Relaxed structures: CaS

In CaS, every Ca atom was replaced by Sr, Cd or Sn. Each began in the structure of CaS, and the atoms and the lattice relaxed within its symmetry.

CdS (Fm-3m), held on the lattice of CaS, relaxed in PBE (VASP):
{"group": "Fm-3m", "cell": {"a": 5.716}, "sites": [["Cd", "4a", 0, 0, 0], ["S", "4b", 0, 0, 0.5]]}
